SrTiO2Se (Amm2)

This crystal was derived from BaTiO2S (Amm2; itself made from BaTiO3 by substitution) by replacing S by Se, then replacing Ba by Sr.

How was it computed?
VASP relaxed the cell in PBE, with PBE PAW potentials (O, Ti_sv, Se, Sr_sv), a 520 eV cutoff, Gaussian smearing of 0.02 eV. That geometry also served for the hybrid HSE06 (VASP). A copy was also relaxed with the machine-learned potential MACE-MPA-0.

Computing times, on virtual CPUs of a shared server
Method | k-points | One run
PBE (VASP) | 6×6×6 | 85 s on 1 CPU
r2SCAN+rVV10 (VASP) | 6×6×6 | 3.7 min on 1 CPU
HSE06 (VASP) | 3×3×3 | 3.8 min on 1 CPU
MACE-MPA-0 | n/a | under 1 s on 1 CPU
One run is the wall time to compute the 5-atom cell from scratch, at fixed geometry with those k-points, plus any analysis of its bands, orbitals and charges, which differs between methods.

A machine-learned potential finds that this structure, once disturbed, distorts and gains at least 114 meV per atom. The HSE06 k-mesh misses a band edge, which was reached by a step of 0.30 eV along the PBE bands. In PBE, the conduction edge lies off the points of symmetry and was only roughly located, which at times puts the electron mass 10% or more off.

What does the calculation predict?
Property | PBE | HSE06 | MACE-MPA-0
Band gap (eV) | 2.16 | 3.30 | n/a
Formation energy (eV/atom) | −2.365 | n/a | −2.440
Volume per atom (Å³) | 18.08 | n/a | 17.94
Harmonic-mean electron mass (m_e) | 0.719 | n/a | n/a

In PBE the gap is indirect; the valence edge is mainly Se p and O p; the conduction edge is mainly Ti d.

What is known of its stability?
At 0 K, MACE-MPA-0 finds it unstable, with imaginary vibration at the zone centre (down to 134i cm⁻¹).

Where are the atoms?
data_SrTiO2Se
_symmetry_space_group_name_H-M 'Amm2'
_symmetry_Int_Tables_number 38
_cell_length_a 5.004
_cell_length_b 5.979
_cell_length_c 6.044
_cell_angle_alpha 90
_cell_angle_beta 90
_cell_angle_gamma 90
loop_
_atom_site_label
_atom_site_fract_x
_atom_site_fract_y
_atom_site_fract_z
O1 0.5 0.273 0.248
Se1 0 0 0.4579
Ti1 0.5 0 0.5603
Sr1 0 0 0.9656